Crystal record: TiInSi (Cmcm)

TiInSi was derived from TiGaSi (Cmcm) by replacing Ga by In.

r2SCAN: meta-GGA DFT (our DFT code), gave the structure
HSE06: hybrid DFT (our DFT code), relaxed for itself

Computing times, on virtual CPUs of a shared AMD EPYC server
Method | k-points | One run
r2SCAN (our DFT code) | 12×12×11 | 1.8 min on 1 CPU
r2SCAN+SOC (our DFT code) | 12×12×11 | 1.9 min on 2 CPUs
HSE06 (our DFT code) | 10×10×9 | 48 s on 8 CPUs
HSE12 (our DFT code) | 10×10×9 | 57 s on 8 CPUs
One run is the wall time to compute the 6-atom cell from scratch, at fixed geometry with those k-points, plus any analysis of its bands, orbitals and charges, which differs between methods.

The plasma energy is the unscreened one, from the bands' slopes on the Fermi surface, which was sampled on a fine grid of its own, and not on the k-mesh. It is not the plasmon's energy, which is shifted by transitions between bands. Among metals that have been measured, Drude fits to optical data mostly come within 10% of such values for simple and noble metals. They are up to about 40% lower for transition metals and their compounds, and lower still for strongly correlated ones. The mean over directions is a root mean square. The resistivity is only the part that phonons cause in a perfect, ordered crystal, by the Boltzmann equation with harmonic phonons and no thermal expansion. In tests, half of 74 compounds measured 1.1 to 2 times r2SCAN's value, or 1.2 to 2.1 times PBEsol's, in part from their defects. A quarter measured more, carbides often several times as much, and a few about a third less than was computed. The mean over directions is the inverse of the mean conductivity, and is near a polycrystal's value. HSE06 tends to make a metal's bands too wide and its moments too large, so a GGA is often nearer to measurement.

Property | r2SCAN | HSE06
Formation energy (eV/atom) | −0.273 | −0.263
Volume per atom (Å³) | 17.43 | 17.26
Resistivity from phonons at 300 K (mean over directions), in μΩ cm | 24.4 | n/a
Drude plasma energy (mean over directions), in eV | 4.30 | n/a

It has no band gap in r2SCAN, and the states at the Fermi level are mainly Ti d. It has none in HSE06 or HSE12 either. OptPBE-vdW in the program VASP has no result, as it relaxes the crystal to another structure.

At 0 K, r2SCAN finds no imaginary vibration in a supercell of 384 atoms.

{"space_group": "Cmcm (No. 63)", "abc_angstrom": [3.859, 14.146, 3.832], "angles": [90, 90, 90], "sites": [["Si", "4c", 0, 0.5566, 0.25], ["Ti", "4c", 0, 0.0827, 0.75], ["In", "4c", 0, 0.2409, 0.25]]}